NiZn2Al (P63/mmc)

NiZn2Al was modelled from PtZn2Al (P63/mmc) by replacing Pt by Ni.

The geometry is from r2SCAN (VASP, 450 eV cutoff) under symmetry constraints. Values from the machine-learned potential PET-OMat-S follow a separate relaxation.

Computing times, on virtual CPUs of a shared Intel Xeon server
Method | k-points | One run
r2SCAN (VASP) | 10×10×5 | not given
r2SCAN (GPAW) | 10×10×5 | 4.1 min on 8 CPUs
OFR2 (VASP) | 10×10×5 | not given
LAK (VASP) | 10×10×5 | not given
HSE06 (VASP) | 8×8×4 | not given
PET-OMat-S | n/a | under 1 s on 1 CPU
PBEsol+DMFT (w2dynamics) | 12×12×6 | not given
One run is the wall time to compute the 8-atom cell from scratch, at fixed geometry with those k-points, plus any analysis of its bands, orbitals and charges, which differs between methods. HSE06 (VASP) takes its exact exchange from every second k-point along each axis. DMFT's k-points and times are for primitive cells, which can have fewer atoms, and one run covers its bands and all the iterations of its loop.

The properties listed below are for a state with no moment on Ni. The density of states is a broadened average over interpolated bands, and can be 20% or more from the value at the Fermi level itself.

Property | Method and value
Formation energy (eV/atom) | r2SCAN gives −0.276, PET-OMat-S gives −0.267
Volume per atom (Å³) | r2SCAN gives 13.60, PET-OMat-S gives 14.04
Bulk modulus (GPa) | PET-OMat-S gives 107
Density of states at E_F (states/eV per atom) | r2SCAN gives 0.24

It has no band gap in r2SCAN. It has none in HSE06 either. Dynamical mean-field theory (PBEsol+DMFT in w2dynamics; U = 8.5 eV and J = 0.93 eV on Ni d) describes the paramagnet at 600 K. Such results depend on U and J. The paramagnet is a Fermi liquid. It has a mass enhancement of 1.1 and no large unscreened d moment.

At 0 K, PET-OMat-S finds no imaginary vibration in a supercell of 32 atoms.

The crystal is hexagonal (P63/mmc). Its primitive cell in POSCAR format:
NiZn2Al
1.0
4.0588 0 0
-2.0294 3.515 0
0 0 7.6233
Al Zn Ni
2 4 2
Direct
0 0 0.25
0 0 0.75
0.3333 0.6667 0.5758
0.6667 0.3333 0.4242
0.6667 0.3333 0.0758
0.3333 0.6667 0.9242
0.3333 0.6667 0.25
0.6667 0.3333 0.75